Computed properties of AgAuCuIn (Pmm2)

AgAuCuIn was built from Ag2CuIn (Pmm2; itself made from Ag by substitution) by making a 1 + 1 superlattice of Ag and Au (100) planes (on the ordered crystal's own axes).

Method
We optimised the atoms and lattice with plane-wave r2SCAN in VASP, keeping the symmetry. For comparison we relaxed it with PBE (Quantum ESPRESSO) and the machine-learned potential MACE-MPA-0.

Computing times, on virtual CPUs of a shared server
Method | k-points | One run
r2SCAN (VASP) | 9×8×7 | not given
r2SCAN (GPAW) | 9×8×7 | 4.8 min on 8 CPUs
PBE (Quantum ESPRESSO) | 9×8×7 | not given
MS2 (GPAW) | 9×8×7 | 4.3 min on 8 CPUs
MACE-MPA-0 | n/a | under 1 s on 1 CPU
One run is the wall time to compute the 8-atom cell from scratch, at fixed geometry with those k-points, plus any analysis of its bands, orbitals and charges, which differs between methods.

The density of states is a broadened average over interpolated bands, and can be 20% or more from the value at the Fermi level itself. The k-mesh alone can make changes of about 3% in the density of states, so its trend here is hardly resolved.

Structure
data_AgAuCuIn
_symmetry_space_group_name_H-M 'Pmm2'
_symmetry_Int_Tables_number 25
_cell_length_a 4.578
_cell_length_b 6.276
_cell_length_c 4.789
_cell_angle_alpha 90
_cell_angle_beta 90
_cell_angle_gamma 90
loop_
_atom_site_label
_atom_site_fract_x
_atom_site_fract_y
_atom_site_fract_z
Cu1 0 0.2309 0.8084
Au1 0.5 0 0.6915
Ag1 0.5 0.5 0.6917
Au2 0 0 0.313
Ag2 0 0.5 0.3258
In1 0.5 0.2504 0.1806

Properties
Property | r2SCAN | PBE | MACE-MPA-0
Formation energy (eV/atom) | −0.007 | 0.000 | −0.001
Volume per atom (Å³) | 17.20 | 17.69 | 17.73
Bulk modulus (GPa) | n/a | n/a | 83
Density of states within 0.4 eV of E_F (states/eV per atom) | 0.27 | 0.30 | n/a

It has no band gap in r2SCAN.

Stability
At 0 K, MACE-MPA-0 finds no imaginary vibration in a supercell of 64 atoms.